Relaxed structures: La4AuAg2In

In La4AuAg2In, one In atom in 4 was replaced by Cd, Sn or Tl. All runs used one cell of 32 atoms, in which the atoms and the lattice relaxed.

Cd substituting for In in La4AuAg2In (R-3m), 1 in 4, relaxed in r2SCAN (VASP):
{"group": "R-3m", "cell": {"a": 10.851, "c": 26.553}, "sites": [["Ag", "6c", 0, 0, 0.2595], ["Ag", "18h", 0.0009, 0.5005, 0.741], ["Au", "3b", 0, 0, 0.5], ["Au", "9d", 0, 0.5, 0.5], ["Cd", "3a", 0, 0, 0], ["In", "9e", 0, 0.5, 0], ["La", "6c", 0, 0, 0.1306], ["La", "6c", 0, 0, 0.3816], ["La", "18h", 0.0004, 0.5002, 0.8696], ["La", "18h", 0.0014, 0.5007, 0.6184]]}

Cd substituting for In in La4AuAg2In (R-3m), 1 in 4, relaxed in PBEsol (VASP):
{"group": "R-3m", "cell": {"a": 10.678, "c": 26.111}, "sites": [["Ag", "6c", 0, 0, 0.2602], ["Ag", "18h", 0.0003, 0.5001, 0.259], ["Au", "3b", 0, 0, 0.5], ["Au", "9d", 0, 0.5, 0.5], ["Cd", "3a", 0, 0, 0], ["In", "9e", 0, 0.5, 0], ["La", "6c", 0, 0, 0.131], ["La", "6c", 0, 0, 0.382], ["La", "18h", 0.0012, 0.5006, 0.8695], ["La", "18h", 0.0015, 0.5007, 0.6184]]}

Sn substituting for In in La4AuAg2In (R-3m), 1 in 4, relaxed in r2SCAN (VASP):
{"group": "R-3m", "cell": {"a": 10.864, "c": 26.517}, "sites": [["Ag", "6c", 0, 0, 0.259], ["Ag", "18h", 0.0055, 0.5027, 0.2577], ["Au", "3b", 0, 0, 0.5], ["Au", "9d", 0, 0.5, 0.5], ["In", "9e", 0, 0.5, 0], ["La", "6c", 0, 0, 0.1307], ["La", "6c", 0, 0, 0.3815], ["La", "18h", 0.0014, 0.5007, 0.8693], ["La", "18h", 0.0015, 0.5007, 0.6186], ["Sn", "3a", 0, 0, 0]]}

Sn substituting for In in La4AuAg2In (R-3m), 1 in 4, relaxed in PBEsol (VASP):
{"group": "R-3m", "cell": {"a": 10.687, "c": 26.097}, "sites": [["Ag", "6c", 0, 0, 0.2594], ["Ag", "18h", 0.0042, 0.5021, 0.2588], ["Au", "3b", 0, 0, 0.5], ["Au", "9d", 0, 0.5, 0.5], ["In", "9e", 0, 0.5, 0], ["La", "6c", 0, 0, 0.1304], ["La", "6c", 0, 0, 0.3817], ["La", "18h", 0.0012, 0.5006, 0.869], ["La", "18h", 0.0013, 0.5007, 0.6183], ["Sn", "3a", 0, 0, 0]]}

Tl substituting for In in La4AuAg2In (R-3m), 1 in 4, relaxed in r2SCAN (VASP):
{"group": "R-3m", "cell": {"a": 10.864, "c": 26.551}, "sites": [["Ag", "6c", 0, 0, 0.2592], ["Ag", "18h", 0.0025, 0.5013, 0.2585], ["Au", "3b", 0, 0, 0.5], ["Au", "9d", 0, 0.5, 0.5], ["In", "9e", 0, 0.5, 0], ["La", "6c", 0, 0, 0.1311], ["La", "6c", 0, 0, 0.3815], ["La", "18h", 0.0002, 0.5001, 0.6182], ["La", "18h", 0.0004, 0.5002, 0.8693], ["Tl", "3a", 0, 0, 0]]}

Tl substituting for In in La4AuAg2In (R-3m), 1 in 4, relaxed in PBEsol (VASP):
{"group": "R-3m", "cell": {"a": 10.69, "c": 26.127}, "sites": [["Ag", "6c", 0, 0, 0.2598], ["Ag", "18h", 0.0021, 0.5011, 0.2591], ["Au", "3b", 0, 0, 0.5], ["Au", "9d", 0, 0.5, 0.5], ["In", "9e", 0, 0.5, 0], ["La", "6c", 0, 0, 0.1313], ["La", "6c", 0, 0, 0.3818], ["La", "18h", 0, 0.5, 0.618], ["La", "18h", 0.0006, 0.5003, 0.8692], ["Tl", "3a", 0, 0, 0]]}
